Tetragonal GdSb2 from first principles

GdSb2 was modelled from USb2 (P4/nmm) by replacing U by Gd.

Method
We optimised the atoms and lattice with plane-wave PBEsol in VASP, keeping the symmetry. We then ran PBEsol+U (VASP; U = 6 eV on Gd f) on the result.

Computing times, on virtual CPUs of a shared Intel Xeon server
Method | k-points | One run
PBEsol (VASP) | 8×8×2 | 18 min on 16 CPUs
PBEsol+U (VASP) | 8×8×2 | 36 min on 2 CPUs
One run is the wall time to compute the 12-atom cell from scratch, at fixed geometry with those k-points, plus any analysis of its bands, orbitals and charges, which differs between methods.

A machine-learned potential finds that this structure, once disturbed, distorts and gains at least 88 meV per atom. PBEsol: Without U the 4f levels lie too near the Fermi level. PBEsol+U: An open 4f shell can settle in one of several states. The density of states is a broadened average over interpolated bands, and can be 20% or more from the value at the Fermi level itself. Bulk GdSb2 was computed with one antiparallel order, which can lower its symmetry. At its relaxed geometry under PBEsol, the parallel order ends within 15 meV per magnetic atom, so the true order is left open.

Properties
Method | Formation energy (eV/atom) | Volume per atom (Å³) | Density of states within 0.4 eV of E_F (states/eV per atom)
PBEsol | −0.743 | 27.01 | 0.68
PBEsol+U | n/a | n/a | 0.59

It has no band gap in PBEsol, and the states at the Fermi level are mainly Sb p and Gd d.

Stability
At 0 K, the machine-learned potential PET-OMat-S finds it unstable, with imaginary vibration at the zone centre (down to 31i cm⁻¹).

Structure
The crystal is tetragonal (P4/nmm). Its 12-atom cell in JSON:
{"lattice_angstrom": [[4.2186, 0.0, 0.0], [0.0, 0.0, -4.2186], [0.0, 18.2121, 0.0]], "species": ["Sb", "Sb", "Sb", "Sb", "Sb", "Sb", "Sb", "Sb", "Gd", "Gd", "Gd", "Gd"], "fractional": [[0.0, 0.0, 0.0], [0.5, 0.5, 0.0], [0.5, 0.0, 0.31], [0.0, 0.5, 0.19], [0.0, 0.0, 0.5], [0.5, 0.5, 0.5], [0.5, 0.0, 0.81], [0.0, 0.5, 0.69], [0.5, 0.0, 0.1356], [0.0, 0.5, 0.3644], [0.5, 0.0, 0.6356], [0.0, 0.5, 0.8644]]}